Tetragonal YCu4As2 from first principles

The starting structure is a calculated one from the Alexandria database (agm006027524).

VASP relaxed the cell in r2SCAN, with PBE PAW potentials (Cu, As, Y_sv), a 500 eV cutoff, Gaussian smearing of 0.1 eV. A copy was also relaxed with PBEsol (GPAW) and the machine-learned potential PET-OMAD-S.

Computing times, on virtual CPUs of a shared Intel Xeon server
Method | k-points | One run
r2SCAN (VASP) | 5×5×9 | not given
r2SCAN (GPAW) | 5×5×9 | 2.8 min on 8 CPUs
PBEsol (GPAW) | 5×5×9 | 2 min on 4 CPUs
PET-OMAD-S | n/a | under 1 s on 1 CPU
One run is the wall time to compute the 14-atom cell from scratch, at fixed geometry with those k-points, plus any analysis of its bands, orbitals and charges, which differs between methods.

The density of states is a broadened average over interpolated bands, and can be 20% or more from the value at the Fermi level itself.

The crystal is tetragonal (P42/mnm). Its primitive cell in POSCAR format:
YCu4As2
1.0
7.3907 0 0
0 7.3907 0
0 0 3.922
Cu As Y
8 4 2
Direct
0.1554 0.5863 0
0.8446 0.4137 0
0.9137 0.6554 0.5
0.0863 0.3446 0.5
0.6554 0.9137 0.5
0.3446 0.0863 0.5
0.4137 0.8446 0
0.5863 0.1554 0
0.288 0.288 0
0.712 0.712 0
0.212 0.788 0.5
0.788 0.212 0.5
0 0 0
0.5 0.5 0.5

At 0 K, PBEsol finds no imaginary vibration at the zone centre.

Property | Method and value
Formation energy (eV/atom) | r2SCAN gives −0.498, PBEsol gives −0.465, PET-OMAD-S gives −0.462
Volume per atom (Å³) | r2SCAN gives 15.30, PBEsol gives 15.00, PET-OMAD-S gives 14.96
Bulk modulus (GPa) | PBEsol gives 122, PET-OMAD-S gives 112
Density of states within 0.4 eV of E_F (states/eV per atom) | r2SCAN gives 0.25, PBEsol gives 0.27
Shear modulus (GPa) | PBEsol gives 48, PET-OMAD-S gives 43
Debye temperature from elasticity (K) | PBEsol gives 336, PET-OMAD-S gives 317
Highest phonon at Γ (cm⁻¹) | PBEsol gives 247, PET-OMAD-S gives 236

It has no band gap in r2SCAN.